Relaxed structures: Cu2Ga3Al3

Hydrostatic pressure was applied to Cu2Ga3Al3. The atoms and the lattice relaxed at each pressure.

Cu2Ga3Al3 (P-4m2), at 5 GPa, relaxed in PBEsol (GPAW):
{"group": "P-4m2", "cell": {"a": 3.835, "c": 7.792}, "sites": [["Al", "1b", 0.5, 0.5, 0], ["Al", "2g", 0, 0.5, 0.7495], ["Cu", "1a", 0, 0, 0], ["Cu", "1d", 0, 0, 0.5], ["Ga", "1c", 0.5, 0.5, 0.5], ["Ga", "2g", 0, 0.5, 0.2471]]}

Cu2Ga3Al3 (P-4m2), at 10 GPa, relaxed in PBEsol (GPAW):
{"group": "P-4m2", "cell": {"a": 3.789, "c": 7.679}, "sites": [["Al", "1b", 0.5, 0.5, 0], ["Al", "2g", 0, 0.5, 0.7495], ["Cu", "1a", 0, 0, 0], ["Cu", "1d", 0, 0, 0.5], ["Ga", "1c", 0.5, 0.5, 0.5], ["Ga", "2g", 0, 0.5, 0.2473]]}

Cu2Ga3Al3 (P-4m2), at 20 GPa, relaxed in PBEsol (GPAW):
{"group": "P-4m2", "cell": {"a": 3.714, "c": 7.515}, "sites": [["Al", "1b", 0.5, 0.5, 0], ["Al", "2g", 0, 0.5, 0.7496], ["Cu", "1a", 0, 0, 0], ["Cu", "1d", 0, 0, 0.5], ["Ga", "1c", 0.5, 0.5, 0.5], ["Ga", "2g", 0, 0.5, 0.2475]]}
